Relaxed structures: Mg2Pt9Ni

One point defect at a time was put into Mg2Pt9Ni: Pt-on-Mg antisite; Pt vacancy (site 4 of 4). The perfect cell has 48 atoms. Its lattice was held, and the atoms relaxed.

A neutral Pt-on-Mg antisite in Mg2Pt9Ni (P4/mmm), 48-atom cell, spin-polarized, relaxed in r2SCAN:
{"group": "I4mm", "cell": {"a": 7.789, "c": 23.445}, "sites": [["Mg", "2a", 0, 0, 0.3348], ["Mg", "2a", 0, 0, 0.6663], ["Mg", "2a", 0, 0, 0.835], ["Mg", "4b", 0, 0.5, 0.1659], ["Mg", "4b", 0, 0.5, 0.3339], ["Ni", "2a", 0, 0, 0.4996], ["Ni", "2a", 0, 0, 0.9997], ["Ni", "4b", 0, 0.5, 0.0012], ["Pt", "2a", 0, 0, 0.1634], ["Pt", "8c", 0.2487, 0.2487, 0.4997], ["Pt", "8c", 0.2495, 0.2495, 0.8345], ["Pt", "8c", 0.2499, 0.2499, 0.1658], ["Pt", "8d", 0, 0.2477, 0.5814], ["Pt", "8d", 0, 0.2492, 0.2497], ["Pt", "8d", 0, 0.2497, 0.7504], ["Pt", "8d", 0, 0.2497, 0.4187], ["Pt", "8d", 0, 0.251, 0.9195], ["Pt", "8d", 0, 0.2527, 0.0801]]}

A neutral Pt-on-Mg antisite in Mg2Pt9Ni (P4/mmm), 48-atom cell, spin-polarized, relaxed in PBEsol:
{"group": "I4mm", "cell": {"a": 7.751, "c": 23.33}, "sites": [["Mg", "2a", 0, 0, 0.3349], ["Mg", "2a", 0, 0, 0.6662], ["Mg", "2a", 0, 0, 0.8348], ["Mg", "4b", 0, 0.5, 0.1656], ["Mg", "4b", 0, 0.5, 0.3343], ["Ni", "2a", 0, 0, 0.4997], ["Ni", "2a", 0, 0, 0.9998], ["Ni", "4b", 0, 0.5, 0.001], ["Pt", "2a", 0, 0, 0.1635], ["Pt", "8c", 0.2495, 0.2495, 0.4998], ["Pt", "8c", 0.2499, 0.2499, 0.6656], ["Pt", "8c", 0.2499, 0.2499, 0.8346], ["Pt", "8d", 0, 0.2484, 0.5809], ["Pt", "8d", 0, 0.2492, 0.2496], ["Pt", "8d", 0, 0.2499, 0.7504], ["Pt", "8d", 0, 0.2502, 0.4193], ["Pt", "8d", 0, 0.2504, 0.9193], ["Pt", "8d", 0, 0.2519, 0.0804]]}

A neutral Pt vacancy (site 4 of 4) in Mg2Pt9Ni (P4/mmm), 48-atom cell, spin-polarized, relaxed in r2SCAN:
{"group": "Imm2", "cell": {"a": 7.789, "b": 7.789, "c": 23.445}, "sites": [["Mg", "4c", 0.2411, 0, 0.4123], ["Mg", "4c", 0.248, 0, 0.9162], ["Mg", "4c", 0.2495, 0.5, 0.084], ["Mg", "4c", 0.2497, 0, 0.0846], ["Ni", "4c", 0.245, 0, 0.2526], ["Ni", "4c", 0.2493, 0.5, 0.2502], ["Pt", "2a", 0, 0, 0.0009], ["Pt", "2a", 0, 0, 0.1712], ["Pt", "2a", 0, 0, 0.498], ["Pt", "2a", 0, 0, 0.6696], ["Pt", "2a", 0, 0, 0.8303], ["Pt", "2b", 0, 0.5, 0.17], ["Pt", "2b", 0, 0.5, 0.3299], ["Pt", "2b", 0, 0.5, 0.5018], ["Pt", "2b", 0, 0.5, 0.6683], ["Pt", "2b", 0, 0.5, 0.8301], ["Pt", "2b", 0, 0.5, 0.9988], ["Pt", "4d", 0, 0.2435, 0.2525], ["Pt", "4d", 0, 0.2477, 0.5842], ["Pt", "4d", 0, 0.2509, 0.9152], ["Pt", "4d", 0, 0.2509, 0.7501], ["Pt", "4d", 0, 0.2512, 0.0847], ["Pt", "4d", 0, 0.2527, 0.4139], ["Pt", "8e", 0.2471, 0.2488, 0.3308], ["Pt", "8e", 0.2489, 0.2488, 0.1698], ["Pt", "8e", 0.2496, 0.2489, 0.4992]]}

A neutral Pt vacancy (site 4 of 4) in Mg2Pt9Ni (P4/mmm), 48-atom cell, spin-polarized, relaxed in PBEsol:
{"group": "Imm2", "cell": {"a": 7.751, "b": 7.751, "c": 23.33}, "sites": [["Mg", "4c", 0.24, 0.5, 0.4119], ["Mg", "4c", 0.2476, 0.5, 0.9161], ["Mg", "4c", 0.2497, 0.5, 0.0846], ["Mg", "4c", 0.2498, 0, 0.0843], ["Ni", "4c", 0.246, 0.5, 0.2523], ["Ni", "4c", 0.2483, 0, 0.2501], ["Pt", "2a", 0, 0, 0.1703], ["Pt", "2a", 0, 0, 0.33], ["Pt", "2a", 0, 0, 0.5017], ["Pt", "2a", 0, 0, 0.6691], ["Pt", "2a", 0, 0, 0.8305], ["Pt", "2a", 0, 0, 0.9989], ["Pt", "2b", 0, 0.5, 0.0008], ["Pt", "2b", 0, 0.5, 0.1704], ["Pt", "2b", 0, 0.5, 0.4981], ["Pt", "2b", 0, 0.5, 0.6693], ["Pt", "2b", 0, 0.5, 0.8305], ["Pt", "4d", 0, 0.246, 0.414], ["Pt", "4d", 0, 0.248, 0.9153], ["Pt", "4d", 0, 0.2485, 0.0849], ["Pt", "4d", 0, 0.2487, 0.75], ["Pt", "4d", 0, 0.2515, 0.5844], ["Pt", "4d", 0, 0.2585, 0.2525], ["Pt", "8e", 0.2482, 0.2493, 0.3303], ["Pt", "8e", 0.2489, 0.2506, 0.1701], ["Pt", "8e", 0.2497, 0.2512, 0.4993]]}
